Relaxed structures: Ba4MgSe5

In Ba4MgSe5, every Se atom was replaced by S or Te. Each began in the structure of Ba4MgSe5, and the atoms and the lattice relaxed within its symmetry.

Ba4MgSe5 (R-3m), relaxed in mBEEF (VASP):
{"group": "R-3m", "cell": {"a": 4.548, "c": 55.826}, "sites": [["Ba", "6c", 0, 0, 0.2022], ["Ba", "6c", 0, 0, 0.3934], ["Mg", "3a", 0, 0, 0], ["Se", "3b", 0, 0, 0.5], ["Se", "6c", 0, 0, 0.0956], ["Se", "6c", 0, 0, 0.3087]]}

Ba4MgSe5 (R-3m), relaxed in LDA (SIESTA):
{"group": "R-3m", "cell": {"a": 4.461, "c": 54.292}, "sites": [["Ba", "6c", 0, 0, 0.2023], ["Ba", "6c", 0, 0, 0.3932], ["Mg", "3a", 0, 0, 0], ["Se", "3b", 0, 0, 0.5], ["Se", "6c", 0, 0, 0.0955], ["Se", "6c", 0, 0, 0.3087]]}

Ba4MgS5 (R-3m), unstable to distortion according to a learned potential, relaxed in PBEsol (our DFT code):
{"group": "R-3m", "cell": {"a": 4.322, "c": 52.882}, "sites": [["Ba", "6c", 0, 0, 0.2024], ["Ba", "6c", 0, 0, 0.3929], ["Mg", "3a", 0, 0, 0], ["S", "3b", 0, 0, 0.5], ["S", "6c", 0, 0, 0.0953], ["S", "6c", 0, 0, 0.3089]]}

Ba4MgS5 (R-3m), unstable to distortion according to a learned potential, relaxed in mBEEF (VASP):
{"group": "R-3m", "cell": {"a": 4.38, "c": 53.908}, "sites": [["Ba", "6c", 0, 0, 0.2023], ["Ba", "6c", 0, 0, 0.3931], ["Mg", "3a", 0, 0, 0], ["S", "3b", 0, 0, 0.5], ["S", "6c", 0, 0, 0.0954], ["S", "6c", 0, 0, 0.3088]]}

Ba4MgS5 (R-3m), unstable to distortion according to a learned potential, relaxed in HSE06 (our DFT code):
{"group": "R-3m", "cell": {"a": 4.363, "c": 53.557}, "sites": [["Ba", "6c", 0, 0, 0.2023], ["Ba", "6c", 0, 0, 0.3931], ["Mg", "3a", 0, 0, 0], ["S", "3b", 0, 0, 0.5], ["S", "6c", 0, 0, 0.0954], ["S", "6c", 0, 0, 0.3088]]}

Ba4MgS5 (R-3m), unstable to distortion according to a learned potential, relaxed in LDA (SIESTA):
{"group": "R-3m", "cell": {"a": 4.305, "c": 52.435}, "sites": [["Ba", "6c", 0, 0, 0.2024], ["Ba", "6c", 0, 0, 0.3927], ["Mg", "3a", 0, 0, 0], ["S", "3b", 0, 0, 0.5], ["S", "6c", 0, 0, 0.0952], ["S", "6c", 0, 0, 0.3091]]}

Ba4MgTe5 (R-3m), relaxed in mBEEF (VASP):
{"group": "R-3m", "cell": {"a": 4.847, "c": 59.628}, "sites": [["Ba", "6c", 0, 0, 0.2021], ["Ba", "6c", 0, 0, 0.3938], ["Mg", "3a", 0, 0, 0], ["Te", "3b", 0, 0, 0.5], ["Te", "6c", 0, 0, 0.0959], ["Te", "6c", 0, 0, 0.3084]]}

Ba4MgTe5 (R-3m), relaxed in HSE06 (our DFT code):
{"group": "R-3m", "cell": {"a": 4.819, "c": 59.274}, "sites": [["Ba", "6c", 0, 0, 0.202], ["Ba", "6c", 0, 0, 0.3939], ["Mg", "3a", 0, 0, 0], ["Te", "3b", 0, 0, 0.5], ["Te", "6c", 0, 0, 0.096], ["Te", "6c", 0, 0, 0.3082]]}

Ba4MgTe5 (R-3m), relaxed in LDA (SIESTA):
{"group": "R-3m", "cell": {"a": 4.724, "c": 57.833}, "sites": [["Ba", "6c", 0, 0, 0.202], ["Ba", "6c", 0, 0, 0.3939], ["Mg", "3a", 0, 0, 0], ["Te", "3b", 0, 0, 0.5], ["Te", "6c", 0, 0, 0.096], ["Te", "6c", 0, 0, 0.3081]]}

Ba4MgS5 (R-3m), held on the lattice of Ba4MgSe5, relaxed in r2SCAN (our DFT code):
{"group": "R-3m", "cell": {"a": 4.538, "c": 55.678}, "sites": [["Ba", "6c", 0, 0, 0.2021], ["Ba", "6c", 0, 0, 0.3937], ["Mg", "3a", 0, 0, 0], ["S", "3b", 0, 0, 0.5], ["S", "6c", 0, 0, 0.0958], ["S", "6c", 0, 0, 0.308]]}

Ba4MgS5 (R-3m), held on the lattice of Ba4MgSe5, relaxed in PBEsol (our DFT code):
{"group": "R-3m", "cell": {"a": 4.485, "c": 54.737}, "sites": [["Ba", "6c", 0, 0, 0.2021], ["Ba", "6c", 0, 0, 0.3936], ["Mg", "3a", 0, 0, 0], ["S", "3b", 0, 0, 0.5], ["S", "6c", 0, 0, 0.0957], ["S", "6c", 0, 0, 0.308]]}

Ba4MgS5 (R-3m), held on the lattice of Ba4MgSe5, relaxed in mBEEF (VASP):
{"group": "R-3m", "cell": {"a": 4.548, "c": 55.826}, "sites": [["Ba", "6c", 0, 0, 0.2021], ["Ba", "6c", 0, 0, 0.3937], ["Mg", "3a", 0, 0, 0], ["S", "3b", 0, 0, 0.5], ["S", "6c", 0, 0, 0.0958], ["S", "6c", 0, 0, 0.3081]]}

Ba4MgS5 (R-3m), held on the lattice of Ba4MgSe5, relaxed in HSE06 (our DFT code):
{"group": "R-3m", "cell": {"a": 4.531, "c": 55.508}, "sites": [["Ba", "6c", 0, 0, 0.2021], ["Ba", "6c", 0, 0, 0.3937], ["Mg", "3a", 0, 0, 0], ["S", "3b", 0, 0, 0.5], ["S", "6c", 0, 0, 0.0958], ["S", "6c", 0, 0, 0.308]]}

Ba4MgS5 (R-3m), held on the lattice of Ba4MgSe5, relaxed in LDA (SIESTA):
{"group": "R-3m", "cell": {"a": 4.461, "c": 54.292}, "sites": [["Ba", "6c", 0, 0, 0.2022], ["Ba", "6c", 0, 0, 0.3935], ["Mg", "3a", 0, 0, 0], ["S", "3b", 0, 0, 0.5], ["S", "6c", 0, 0, 0.0957], ["S", "6c", 0, 0, 0.3082]]}
